Relaxed structures: Ga2AlNP2

Films of Ga2AlNP2 with (100) faces were cut to different thicknesses. Each has the bulk's composition, and bare surfaces. Indices refer to the conventional cell of the ordered crystal (Imm2). On the tetragonal axes of the simpler crystal in which Al and Ga aren't told apart, (100) is of the type {100}. The in-plane lattice was held at the bulk's, and all atoms relaxed.

The (100) surface of Ga2AlNP2 (Imm2), 3.6 Å film, relaxed in PBE (VASP):
12
Lattice="3.7056 0 0 0 15.2227 0 0 0 14.8217" pbc="T T F"
P 0 4.119 5.231
Al 1.853 2.83 5.67
N 1.853 1.055 5.999
Ga 0 0.268 6.107
P 0 13.187 6.247
Ga 0 5.181 7.273
Ga 1.853 12.792 7.548
P 1.853 5.575 8.575
Ga 1.853 7.879 8.715
N 0 8.667 8.822
Al 0 10.441 9.152
P 1.853 11.73 9.59

The (100) surface of Ga2AlNP2 (Imm2), 5.5 Å film, relaxed in PBE (VASP):
18
Lattice="3.7056 0 0 0 15.2227 0 0 0 16.6434" pbc="T T F"
P 0 14.267 6.142
P 0 3.526 6.166
N 0 8.804 6.72
Ga 1.853 13.024 6.719
Ga 1.853 8.007 6.78
Al 1.853 2.362 6.856
Ga 0 0.124 8.322
N 1.853 1.178 8.322
Ga 0 4.676 8.322
P 1.853 6.147 8.322
Al 0 9.81 8.322
P 1.853 11.284 8.322
Al 1.853 2.362 9.787
Ga 1.853 8.007 9.864
N 0 8.804 9.923
Ga 1.853 13.024 9.924
P 0 3.526 10.477
P 0 14.267 10.501

The (100) surface of Ga2AlNP2 (Imm2), 7.3 Å film, relaxed in PBE (VASP):
24
Lattice="3.7056 0 0 0 15.2227 0 0 0 18.4651" pbc="T T F"
P 0 3.266 6.187
P 0 14.398 6.354
Ga 1.853 8.166 6.595
N 0 8.898 6.603
Ga 1.853 13.138 6.913
Al 1.853 2.273 7.145
Ga 0 4.828 7.96
P 1.853 6.267 7.983
Al 0 9.866 8.196
P 1.853 11.313 8.333
Ga 0 0.121 8.557
N 1.853 1.192 8.665
N 0 8.803 9.801
Ga 1.853 7.732 9.908
P 0 3.701 10.132
Al 1.853 2.255 10.269
Ga 1.853 12.439 10.505
P 0 13.878 10.482
Al 0 9.885 11.32
Ga 0 5.527 11.552
Ga 0 0.554 11.87
N 1.853 1.287 11.862
P 1.853 6.786 12.111
P 1.853 10.877 12.278
